Relaxed structures: InAl3N4

In InAl3N4, every In atom was replaced by Sc, Ga or Y. Each began in the structure of InAl3N4, and the atoms and the lattice relaxed within its symmetry.

InAl3N4 (R3m), relaxed in r2SCAN+D3(BJ):
{"group": "R3m", "cell": {"a": 3.18, "c": 31.595}, "sites": [["Al", "3a", 0, 0, 0.2457], ["Al", "3a", 0, 0, 0.5004], ["Al", "3a", 0, 0, 0.7548], ["In", "3a", 0, 0, 0.001], ["N", "3a", 0, 0, 0.0697], ["N", "3a", 0, 0, 0.3043], ["N", "3a", 0, 0, 0.5599], ["N", "3a", 0, 0, 0.8143]]}

ScAl3N4 (R3m), relaxed in r2SCAN+D3(BJ):
{"group": "R3m", "cell": {"a": 3.155, "c": 31.387}, "sites": [["Al", "3a", 0, 0, 0.2464], ["Al", "3a", 0, 0, 0.5003], ["Al", "3a", 0, 0, 0.7541], ["N", "3a", 0, 0, 0.068], ["N", "3a", 0, 0, 0.3063], ["N", "3a", 0, 0, 0.5605], ["N", "3a", 0, 0, 0.8144], ["Sc", "3a", 0, 0, 0]]}

GaAl3N4 (R3m), relaxed in r2SCAN+D3(BJ):
{"group": "R3m", "cell": {"a": 3.103, "c": 30.411}, "sites": [["Al", "3a", 0, 0, 0.249], ["Al", "3a", 0, 0, 0.5], ["Al", "3a", 0, 0, 0.7508], ["Ga", "3a", 0, 0, 0.0001], ["N", "3a", 0, 0, 0.0642], ["N", "3a", 0, 0, 0.3108], ["N", "3a", 0, 0, 0.5621], ["N", "3a", 0, 0, 0.8129]]}

YAl3N4 (R3m), unstable to distortion according to a learned potential, relaxed in r2SCAN+D3(BJ):
{"group": "R3m", "cell": {"a": 3.208, "c": 32.396}, "sites": [["Al", "3a", 0, 0, 0.2437], ["Al", "3a", 0, 0, 0.5005], ["Al", "3a", 0, 0, 0.7573], ["N", "3a", 0, 0, 0.072], ["N", "3a", 0, 0, 0.3016], ["N", "3a", 0, 0, 0.5589], ["N", "3a", 0, 0, 0.8157], ["Y", "3a", 0, 0, 0.0003]]}

GaAl3N4 (R3m), held on the lattice of InAl3N4, relaxed in r2SCAN:
{"group": "R3m", "cell": {"a": 3.191, "c": 31.683}, "sites": [["Al", "3a", 0, 0, 0.2492], ["Al", "3a", 0, 0, 0.5001], ["Al", "3a", 0, 0, 0.7509], ["Ga", "3a", 0, 0, 0.0001], ["N", "3a", 0, 0, 0.0642], ["N", "3a", 0, 0, 0.3107], ["N", "3a", 0, 0, 0.562], ["N", "3a", 0, 0, 0.8128]]}

GaAl3N4 (R3m), held on the lattice of InAl3N4, relaxed in PBEsol:
{"group": "R3m", "cell": {"a": 3.194, "c": 31.671}, "sites": [["Al", "3a", 0, 0, 0.2492], ["Al", "3a", 0, 0, 0.4999], ["Al", "3a", 0, 0, 0.7508], ["Ga", "3a", 0, 0, 0.9999], ["N", "3a", 0, 0, 0.1872], ["N", "3a", 0, 0, 0.438], ["N", "3a", 0, 0, 0.6892], ["N", "3a", 0, 0, 0.9359]]}

GaAl3N4 (R3m), held on the lattice of InAl3N4, relaxed in r2SCAN+D3(BJ):
{"group": "R3m", "cell": {"a": 3.18, "c": 31.595}, "sites": [["Al", "3a", 0, 0, 0.2491], ["Al", "3a", 0, 0, 0.4999], ["Al", "3a", 0, 0, 0.7508], ["Ga", "3a", 0, 0, 0.9999], ["N", "3a", 0, 0, 0.1872], ["N", "3a", 0, 0, 0.438], ["N", "3a", 0, 0, 0.6893], ["N", "3a", 0, 0, 0.9358]]}
